Relaxed structures: TaNbNi

In TaNbNi, every Ni atom was replaced by Fe, Ir or Pt. Each began in the structure of TaNbNi, and the atoms and the lattice relaxed within its symmetry.

TaNbNi (Fmmm), relaxed in PBEsol:
{"group": "Fmmm", "cell": {"a": 4.814, "b": 8.642, "c": 8.79}, "sites": [["Nb", "8h", 0, 0.1578, 0.5], ["Ni", "8f", 0.25, 0.25, 0.25], ["Ta", "8i", 0, 0, 0.159]]}

TaNbNi (Fmmm), relaxed in HSEsol:
{"group": "Fmmm", "cell": {"a": 4.81, "b": 8.583, "c": 8.78}, "sites": [["Nb", "8h", 0, 0.1578, 0.5], ["Ni", "8f", 0.25, 0.25, 0.25], ["Ta", "8i", 0, 0, 0.1592]]}

TaNbNi (Fmmm), relaxed in HSE06:
{"group": "Fmmm", "cell": {"a": 4.848, "b": 8.642, "c": 8.845}, "sites": [["Nb", "8h", 0, 0.1578, 0.5], ["Ni", "8f", 0.25, 0.25, 0.25], ["Ta", "8i", 0, 0, 0.1592]]}

TaNbFe (Fmmm), relaxed in PBEsol:
{"group": "Fmmm", "cell": {"a": 5.082, "b": 8.441, "c": 8.507}, "sites": [["Fe", "8f", 0.25, 0.25, 0.25], ["Nb", "8h", 0, 0.1628, 0.5], ["Ta", "8i", 0, 0, 0.1645]]}

TaNbFe (Fmmm), relaxed in HSEsol:
{"group": "Fmmm", "cell": {"a": 5.172, "b": 8.321, "c": 8.384}, "sites": [["Fe", "8f", 0.25, 0.25, 0.25], ["Nb", "8h", 0, 0.1657, 0.5], ["Ta", "8i", 0, 0, 0.1668]]}

TaNbFe (Fmmm), relaxed in HSE06:
{"group": "Fmmm", "cell": {"a": 5.214, "b": 8.377, "c": 8.445}, "sites": [["Fe", "8f", 0.25, 0.25, 0.25], ["Nb", "8h", 0, 0.166, 0.5], ["Ta", "8i", 0, 0, 0.167]]}

TaNbIr (Fmmm), relaxed in PBEsol:
{"group": "Fmmm", "cell": {"a": 5.233, "b": 8.766, "c": 8.942}, "sites": [["Ir", "8f", 0.25, 0.25, 0.25], ["Nb", "8h", 0, 0.1555, 0.5], ["Ta", "8i", 0, 0, 0.1561]]}

TaNbIr (Fmmm), relaxed in HSEsol:
{"group": "Fmmm", "cell": {"a": 5.249, "b": 8.658, "c": 8.948}, "sites": [["Ir", "8f", 0.25, 0.25, 0.25], ["Nb", "8h", 0, 0.1567, 0.5], ["Ta", "8i", 0, 0, 0.156]]}

TaNbIr (Fmmm), relaxed in HSE06:
{"group": "Fmmm", "cell": {"a": 5.284, "b": 8.695, "c": 9.018}, "sites": [["Ir", "8f", 0.25, 0.25, 0.25], ["Nb", "8h", 0, 0.157, 0.5], ["Ta", "8i", 0, 0, 0.1561]]}

TaNbPt (Fmmm), relaxed in PBEsol:
{"group": "Fmmm", "cell": {"a": 5.146, "b": 8.93, "c": 9.047}, "sites": [["Nb", "8h", 0, 0.1522, 0.5], ["Pt", "8f", 0.25, 0.25, 0.25], ["Ta", "8i", 0, 0, 0.1544]]}

TaNbPt (Fmmm), relaxed in HSEsol:
{"group": "Fmmm", "cell": {"a": 5.136, "b": 8.9, "c": 9.023}, "sites": [["Nb", "8h", 0, 0.1531, 0.5], ["Pt", "8f", 0.25, 0.25, 0.25], ["Ta", "8i", 0, 0, 0.1554]]}

TaNbPt (Fmmm), relaxed in HSE06:
{"group": "Fmmm", "cell": {"a": 5.169, "b": 8.953, "c": 9.082}, "sites": [["Nb", "8h", 0, 0.1531, 0.5], ["Pt", "8f", 0.25, 0.25, 0.25], ["Ta", "8i", 0, 0, 0.1554]]}

TaNbPt (Fmmm), held on the lattice of TaNbNi, relaxed in r2SCAN:
{"group": "Fmmm", "cell": {"a": 4.849, "b": 8.679, "c": 8.851}, "sites": [["Nb", "8h", 0, 0.1516, 0.5], ["Pt", "8f", 0.25, 0.25, 0.25], ["Ta", "8i", 0, 0, 0.1523]]}

TaNbPt (Fmmm), held on the lattice of TaNbNi, relaxed in PBEsol:
{"group": "Fmmm", "cell": {"a": 4.813, "b": 8.643, "c": 8.79}, "sites": [["Nb", "8h", 0, 0.1512, 0.5], ["Pt", "8f", 0.25, 0.25, 0.25], ["Ta", "8i", 0, 0, 0.1518]]}

TaNbPt (Fmmm), held on the lattice of TaNbNi, relaxed in HSEsol:
{"group": "Fmmm", "cell": {"a": 4.81, "b": 8.582, "c": 8.781}, "sites": [["Nb", "8h", 0, 0.1522, 0.5], ["Pt", "8f", 0.25, 0.25, 0.25], ["Ta", "8i", 0, 0, 0.1525]]}

TaNbPt (Fmmm), held on the lattice of TaNbNi, relaxed in HSE06:
{"group": "Fmmm", "cell": {"a": 4.848, "b": 8.642, "c": 8.845}, "sites": [["Nb", "8h", 0, 0.1524, 0.5], ["Pt", "8f", 0.25, 0.25, 0.25], ["Ta", "8i", 0, 0, 0.1528]]}
